Relaxed structures: YOCl

In YOCl, one O atom in 8 was replaced by N, F or S. All runs used one cell of 24 atoms, in which the atoms and the lattice relaxed.

N substituting for O in YOCl (R-3m), 1 in 8, spin-polarized, relaxed in HSE06+D3 (VASP):
{"group": "R3m", "cell": {"a": 7.585, "c": 28.341}, "sites": [["Cl", "3a", 0, 0, 0.1104], ["Cl", "3a", 0, 0, 0.8879], ["Cl", "9b", 0.1668, 0.3337, 0.4442], ["Cl", "9b", 0.167, 0.3339, 0.2226], ["N", "3a", 0, 0, 0.6346], ["O", "3a", 0, 0, 0.3634], ["O", "9b", 0.0014, 0.5007, 0.3635], ["O", "9b", 0.1668, 0.3335, 0.9706], ["Y", "3a", 0, 0, 0.2835], ["Y", "3a", 0, 0, 0.7176], ["Y", "9b", 0.1669, 0.3338, 0.05], ["Y", "9b", 0.1698, 0.3396, 0.6166]]}

N substituting for O in YOCl (R-3m), 1 in 8, spin-polarized, relaxed in rVV10 (our DFT code):
{"group": "R3m", "cell": {"a": 7.661, "c": 27.862}, "sites": [["Cl", "3a", 0, 0, 0.3844], ["Cl", "3a", 0, 0, 0.614], ["Cl", "9b", 0.1667, 0.3335, 0.9478], ["Cl", "9b", 0.1668, 0.3336, 0.7189], ["N", "3a", 0, 0, 0.1336], ["O", "3a", 0, 0, 0.8645], ["O", "9b", 0.0012, 0.5006, 0.8646], ["O", "9b", 0.167, 0.334, 0.4697], ["Y", "3a", 0, 0, 0.2193], ["Y", "3a", 0, 0, 0.7818], ["Y", "9b", 0.167, 0.334, 0.5518], ["Y", "9b", 0.1693, 0.3386, 0.1148]]}

N substituting for O in YOCl (R-3m), 1 in 8, spin-polarized, relaxed in r2SCAN+D3(BJ) (our DFT code):
{"group": "R3m", "cell": {"a": 7.595, "c": 27.924}, "sites": [["Cl", "3a", 0, 0, 0.3875], ["Cl", "3a", 0, 0, 0.6141], ["Cl", "9b", 0.0004, 0.5002, 0.3871], ["Cl", "9b", 0.0007, 0.5003, 0.6129], ["N", "3a", 0, 0, 0.8658], ["O", "3a", 0, 0, 0.1361], ["O", "9b", 0.0004, 0.5002, 0.8632], ["O", "9b", 0.1673, 0.3345, 0.4693], ["Y", "3a", 0, 0, 0.2175], ["Y", "3a", 0, 0, 0.7814], ["Y", "9b", 0.0005, 0.5003, 0.7823], ["Y", "9b", 0.006, 0.503, 0.2178]]}

F substituting for O in YOCl (R-3m), 1 in 8, spin-polarized, relaxed in HSE06+D3 (VASP):
{"group": "R3m", "cell": {"a": 7.612, "c": 28.239}, "sites": [["Cl", "3a", 0, 0, 0.3902], ["Cl", "3a", 0, 0, 0.6142], ["Cl", "9b", 0.0119, 0.5059, 0.6088], ["Cl", "9b", 0.17, 0.3399, 0.722], ["F", "3a", 0, 0, 0.8635], ["O", "3a", 0, 0, 0.1369], ["O", "9b", 0.0105, 0.5052, 0.864], ["O", "9b", 0.1748, 0.3495, 0.4708], ["Y", "3a", 0, 0, 0.2176], ["Y", "3a", 0, 0, 0.7778], ["Y", "9b", 0.0236, 0.5118, 0.2162], ["Y", "9b", 0.1683, 0.3365, 0.1181]]}

F substituting for O in YOCl (R-3m), 1 in 8, spin-polarized, relaxed in rVV10 (our DFT code):
{"group": "R3m", "cell": {"a": 7.689, "c": 27.718}, "sites": [["Cl", "3a", 0, 0, 0.1175], ["Cl", "3a", 0, 0, 0.8864], ["Cl", "9b", 0.0117, 0.5058, 0.1125], ["Cl", "9b", 0.1705, 0.341, 0.2182], ["F", "3a", 0, 0, 0.3648], ["O", "3a", 0, 0, 0.6359], ["O", "9b", 0.0096, 0.5048, 0.3652], ["O", "9b", 0.1752, 0.3505, 0.9699], ["Y", "3a", 0, 0, 0.2754], ["Y", "3a", 0, 0, 0.7194], ["Y", "9b", 0.0213, 0.5107, 0.718], ["Y", "9b", 0.1684, 0.3368, 0.6163]]}

F substituting for O in YOCl (R-3m), 1 in 8, spin-polarized, relaxed in r2SCAN+D3(BJ) (our DFT code):
{"group": "R3m", "cell": {"a": 7.621, "c": 27.793}, "sites": [["Cl", "3a", 0, 0, 0.1162], ["Cl", "3a", 0, 0, 0.888], ["Cl", "9b", 0.0121, 0.506, 0.111], ["Cl", "9b", 0.1703, 0.3405, 0.2198], ["F", "3a", 0, 0, 0.364], ["O", "3a", 0, 0, 0.6364], ["O", "9b", 0.0103, 0.5051, 0.3646], ["O", "9b", 0.1749, 0.3498, 0.9703], ["Y", "3a", 0, 0, 0.2766], ["Y", "3a", 0, 0, 0.7187], ["Y", "9b", 0.0224, 0.5112, 0.7172], ["Y", "9b", 0.1682, 0.3365, 0.6171]]}

S substituting for O in YOCl (R-3m), 1 in 8, relaxed in HSE06+D3 (VASP):
{"group": "R3m", "cell": {"a": 7.741, "c": 28.373}, "sites": [["Cl", "3a", 0, 0, 0.3894], ["Cl", "3a", 0, 0, 0.6153], ["Cl", "9b", 0.1699, 0.3398, 0.7225], ["Cl", "9b", 0.1723, 0.3446, 0.9436], ["O", "3a", 0, 0, 0.1382], ["O", "9b", 0.0099, 0.505, 0.1355], ["O", "9b", 0.1696, 0.3391, 0.197], ["S", "3a", 0, 0, 0.8639], ["Y", "3a", 0, 0, 0.2166], ["Y", "3a", 0, 0, 0.7748], ["Y", "9b", 0.0276, 0.5138, 0.2181], ["Y", "9b", 0.1684, 0.3367, 0.1172]]}

S substituting for O in YOCl (R-3m), 1 in 8, relaxed in rVV10 (our DFT code):
{"group": "R3m", "cell": {"a": 7.812, "c": 27.853}, "sites": [["Cl", "3a", 0, 0, 0.1143], ["Cl", "3a", 0, 0, 0.8806], ["Cl", "9b", 0.0079, 0.5039, 0.1146], ["Cl", "9b", 0.0109, 0.5055, 0.8859], ["O", "3a", 0, 0, 0.3629], ["O", "9b", 0.0052, 0.5026, 0.6352], ["O", "9b", 0.1713, 0.3426, 0.6991], ["S", "3a", 0, 0, 0.6356], ["Y", "3a", 0, 0, 0.2816], ["Y", "3a", 0, 0, 0.7275], ["Y", "9b", 0.0031, 0.5016, 0.718], ["Y", "9b", 0.1801, 0.3603, 0.6131]]}

S substituting for O in YOCl (R-3m), 1 in 8, relaxed in r2SCAN+D3(BJ) (our DFT code):
{"group": "R3m", "cell": {"a": 7.744, "c": 27.936}, "sites": [["Cl", "3a", 0, 0, 0.1127], ["Cl", "3a", 0, 0, 0.8822], ["Cl", "9b", 0.0075, 0.5037, 0.1131], ["Cl", "9b", 0.011, 0.5055, 0.8874], ["O", "3a", 0, 0, 0.3624], ["O", "9b", 0.0053, 0.5027, 0.6357], ["O", "9b", 0.1715, 0.343, 0.6985], ["S", "3a", 0, 0, 0.6359], ["Y", "3a", 0, 0, 0.2824], ["Y", "3a", 0, 0, 0.7266], ["Y", "9b", 0.0032, 0.5016, 0.7172], ["Y", "9b", 0.1803, 0.3606, 0.614]]}
